Ti12CO3N2 (Cmm2)

Ti12CO3N2 was derived from Ti6C2N (P42/mnm) by replacing 75% of the C by O in an ordered pattern.

The geometry is from r2SCAN (500 eV cutoff) under symmetry constraints. Values from the hybrid HSE12s, PBEsol and the machine-learned potential MACE-MPA-0 follow a separate relaxation.

Computing times, on virtual CPUs of a shared AMD EPYC server
Method | k-points | One run
r2SCAN | 7×7×4 | 3 min on 1 CPU
PBEsol | 7×7×4 | 2.1 min on 1 CPU
r2SCAN (second run) | 7×7×4 | 1.8 min on 1 CPU
HSE12s | 7×7×4 | 2.1 min on 8 CPUs
MACE-MPA-0 | n/a | under 1 s on 1 CPU
One run is the wall time to compute the 18-atom cell from scratch, at fixed geometry with those k-points, plus any analysis of its bands, orbitals and charges, which differs between methods.

The formation energy's elemental references include diamond-cubic C. HSE12s tends to make a metal's bands too wide and its moments too large, so a GGA is often nearer to measurement. HSE12s is a refit of the screened hybrid HSE06, with more exact exchange of half the range. The density of states is a broadened average over interpolated bands, and can be 20% or more from the value at the Fermi level itself.

Method | Formation energy (eV/atom) | Volume per atom (Å³) | Density of states within 0.4 eV of E_F (states/eV per atom)
r2SCAN | −1.609 | 12.36 | 0.52
HSE12s | n/a | 12.06 | 0.38
PBEsol | −1.586 | 12.10 | 0.54
MACE-MPA-0 | −1.513 | 12.42 | n/a

It has no band gap in r2SCAN, and the states at the Fermi level are mainly Ti d. It has none in HSE12s either.

At 0 K, r2SCAN finds a vibration that is very soft or unstable.

data_Ti12CO3N2
_symmetry_space_group_name_H-M 'Cmm2'
_symmetry_Int_Tables_number 35
_cell_length_a 6.997
_cell_length_b 7.007
_cell_length_c 9.075
_cell_angle_alpha 90
_cell_angle_beta 90
_cell_angle_gamma 90
loop_
_atom_site_label
_atom_site_fract_x
_atom_site_fract_y
_atom_site_fract_z
O1 0 0 0.6667
O2 0 0 0.334
O3 0 0.5 0.1673
C1 0 0.5 0.834
N1 0 0 0.9991
N2 0 0.5 0.499
Ti1 0.2946 0 0.0028
Ti2 0 0.2092 0.4994
Ti3 0.2979 0 0.6632
Ti4 0.2947 0 0.3346
Ti5 0 0.2036 0.1658
Ti6 0 0.2047 0.8341